Tetragonal Ti2TaNbCo12 from first principles

Ti2TaNbCo12 was derived from TiNbCo6 (P4/mmm; itself made from NbCo3 by substitution) by replacing 50% of the Nb by Ta in an ordered pattern.

How was it computed?
Structure relaxed by PBEsol in the program VASP. Also run on that structure: r2SCAN (VASP). Relaxed separately: the machine-learned potential PET-OMat-S.

Computing times, on virtual CPUs of a shared server
Method | k-points | One run
PBEsol (VASP) | 6×6×6 | 86 s on 12 CPUs
r2SCAN (VASP) | 6×6×6 | 6.7 min on 8 CPUs
PET-OMat-S | n/a | under 1 s on 1 CPU
One run is the wall time to compute the 16-atom cell from scratch, at fixed geometry with those k-points, plus any analysis of its bands, orbitals and charges, which differs between methods.

The density of states is a broadened average over interpolated bands, and can be 20% or more from the value at the Fermi level itself. The properties listed below are for a state with no moment on Co. The k-mesh alone can make changes of about 3% in the density of states, so its trend here is hardly resolved.

Where are the atoms?
Tetragonal, I4/mmm (No. 139), with a = 5.030 Å, c = 14.198 Å
Ti 4e (0, 0, 0.2501)
Co 16m (0.250, 0.250, 0.1271), 4c (0, 1/2, 0), 4d (0, 1/2, 1/4)
Ta 2a (0, 0, 0)
Nb 2b (0, 0, 1/2)

What is known of its stability?
At 0 K, PET-OMat-S finds no imaginary vibration in a supercell of 64 atoms.

What does the calculation predict?
Property | Method and value
Formation energy (eV/atom) | PBEsol gives −0.271, PET-OMat-S gives −0.232
Volume per atom (Å³) | PBEsol gives 11.22, PET-OMat-S gives 11.74
Bulk modulus (GPa) | PET-OMat-S gives 204
Density of states within 0.4 eV of E_F (states/eV per atom) | PBEsol gives 1.20, r2SCAN gives 0.93

It has no band gap in PBEsol, and the states at the Fermi level are mainly Co d.